Relaxed structures: Cs2TiCl6

In Cs2TiCl6, one Cl atom in 24 was replaced by O, S or Br. All runs used one cell of 36 atoms, in which the atoms and the lattice relaxed.

O substituting for Cl in Cs2TiCl6 (Fm-3m), 1 in 24, spin-polarized, relaxed in PBEsol (Quantum ESPRESSO):
{"group": "P4mm", "cell": {"a": 10.105, "c": 10.219}, "sites": [["Cl", "1a", 0, 0, 0.2305], ["Cl", "1a", 0, 0, 0.7732], ["Cl", "1b", 0.5, 0.5, 0.7643], ["Cl", "2c", 0, 0.5, 0.2709], ["Cl", "2c", 0, 0.5, 0.7291], ["Cl", "4e", 0, 0.2314, 0.0018], ["Cl", "4e", 0, 0.2692, 0.4999], ["Cl", "4f", 0.2317, 0.5, 0.4991], ["Cl", "4f", 0.2657, 0.5, 0.999], ["Cs", "4d", 0.252, 0.252, 0.7513], ["Cs", "4d", 0.255, 0.255, 0.2494], ["O", "1b", 0.5, 0.5, 0.1937], ["Ti", "1a", 0, 0, 0.0023], ["Ti", "1b", 0.5, 0.5, 0.0322], ["Ti", "2c", 0, 0.5, 0.5008]]}

S substituting for Cl in Cs2TiCl6 (Fm-3m), 1 in 24, spin-polarized, relaxed in PBEsol (Quantum ESPRESSO):
{"group": "P4mm", "cell": {"a": 10.209, "c": 10.13}, "sites": [["Cl", "1a", 0, 0, 0.2283], ["Cl", "1a", 0, 0, 0.7664], ["Cl", "1b", 0.5, 0.5, 0.77], ["Cl", "2c", 0, 0.5, 0.2681], ["Cl", "2c", 0, 0.5, 0.7298], ["Cl", "4e", 0, 0.2292, 0.9977], ["Cl", "4e", 0, 0.2707, 0.5003], ["Cl", "4f", 0.2293, 0.5, 0.4976], ["Cl", "4f", 0.2693, 0.5, 0.0063], ["Cs", "4d", 0.2463, 0.2463, 0.25], ["Cs", "4d", 0.2526, 0.2526, 0.7499], ["S", "1b", 0.5, 0.5, 0.2327], ["Ti", "1a", 0, 0, 0.996], ["Ti", "1b", 0.5, 0.5, 0.0064], ["Ti", "2c", 0, 0.5, 0.4986]]}

Br substituting for Cl in Cs2TiCl6 (Fm-3m), 1 in 24, relaxed in PBEsol (Quantum ESPRESSO):
{"group": "P4mm", "cell": {"a": 10.212, "c": 10.178}, "sites": [["Br", "1b", 0.5, 0.5, 0.2441], ["Cl", "1a", 0, 0, 0.2288], ["Cl", "1a", 0, 0, 0.769], ["Cl", "1b", 0.5, 0.5, 0.7675], ["Cl", "2c", 0, 0.5, 0.2706], ["Cl", "2c", 0, 0.5, 0.7305], ["Cl", "4e", 0, 0.2291, 0.999], ["Cl", "4e", 0, 0.2706, 0.5004], ["Cl", "4f", 0.2289, 0.5, 0.5009], ["Cl", "4f", 0.2711, 0.5, 0.9986], ["Cs", "4d", 0.2478, 0.2478, 0.25], ["Cs", "4d", 0.2499, 0.2499, 0.7494], ["Ti", "1a", 0, 0, 0.9985], ["Ti", "1b", 0.5, 0.5, 0.9965], ["Ti", "2c", 0, 0.5, 0.5005]]}
